Relaxed structures: Li2S

In Li2S, one Li atom in 32 was replaced by Na, Zn or Cd. All runs used one cell of 48 atoms, in which the atoms and the lattice relaxed.

Na substituting for Li in Li2S (Fm-3m), 1 in 32, relaxed in r2SCAN (VASP):
{"group": "I-43m", "cell": {"a": 11.434}, "sites": [["Li", "6b", 0, 0, 0.5], ["Li", "8c", 0.2463, 0.2463, 0.2463], ["Li", "12d", 0, 0.25, 0.5], ["Li", "12e", 0, 0, 0.2534], ["Li", "24g", 0.0015, 0.2517, 0.7483], ["Na", "2a", 0, 0, 0], ["S", "8c", 0.1315, 0.1315, 0.8685], ["S", "24g", 0.124, 0.124, 0.3749]]}

Na substituting for Li in Li2S (Fm-3m), 1 in 32, relaxed in PBEsol (GPAW):
{"group": "I-43m", "cell": {"a": 11.453}, "sites": [["Li", "6b", 0, 0, 0.5], ["Li", "8c", 0.2469, 0.2469, 0.2469], ["Li", "12d", 0, 0.25, 0.5], ["Li", "12e", 0, 0, 0.2533], ["Li", "24g", 0.0018, 0.2513, 0.7487], ["Na", "2a", 0, 0, 0], ["S", "8c", 0.1313, 0.1313, 0.8687], ["S", "24g", 0.1241, 0.1241, 0.3748]]}

Zn substituting for Li in Li2S (Fm-3m), 1 in 32, spin-polarized, relaxed in PBEsol (GPAW):
{"group": "I-43m", "cell": {"a": 11.393}, "sites": [["Li", "6b", 0, 0, 0.5], ["Li", "8c", 0.2485, 0.2485, 0.2485], ["Li", "12d", 0, 0.25, 0.5], ["Li", "12e", 0, 0, 0.2544], ["Li", "24g", 0.0017, 0.2509, 0.2509], ["S", "8c", 0.1216, 0.1216, 0.8784], ["S", "24g", 0.1248, 0.3744, 0.6256], ["Zn", "2a", 0, 0, 0]]}

Cd substituting for Li in Li2S (Fm-3m), 1 in 32, spin-polarized, relaxed in r2SCAN (VASP):
{"group": "I-43m", "cell": {"a": 11.477}, "sites": [["Cd", "2a", 0, 0, 0], ["Li", "6b", 0, 0, 0.5], ["Li", "8c", 0.2419, 0.2419, 0.2419], ["Li", "12d", 0, 0.25, 0.5], ["Li", "12e", 0, 0, 0.2526], ["Li", "24g", 0.0048, 0.253, 0.747], ["S", "8c", 0.1368, 0.1368, 0.8632], ["S", "24g", 0.1229, 0.1229, 0.3742]]}

Cd substituting for Li in Li2S (Fm-3m), 1 in 32, spin-polarized, relaxed in PBEsol (GPAW):
{"group": "I-43m", "cell": {"a": 11.486}, "sites": [["Cd", "2a", 0, 0, 0], ["Li", "6b", 0, 0, 0.5], ["Li", "8c", 0.2425, 0.2425, 0.2425], ["Li", "12d", 0, 0.25, 0.5], ["Li", "12e", 0, 0, 0.251], ["Li", "24g", 0.003, 0.2527, 0.7473], ["S", "8c", 0.1353, 0.1353, 0.8647], ["S", "24g", 0.1232, 0.1232, 0.3743]]}
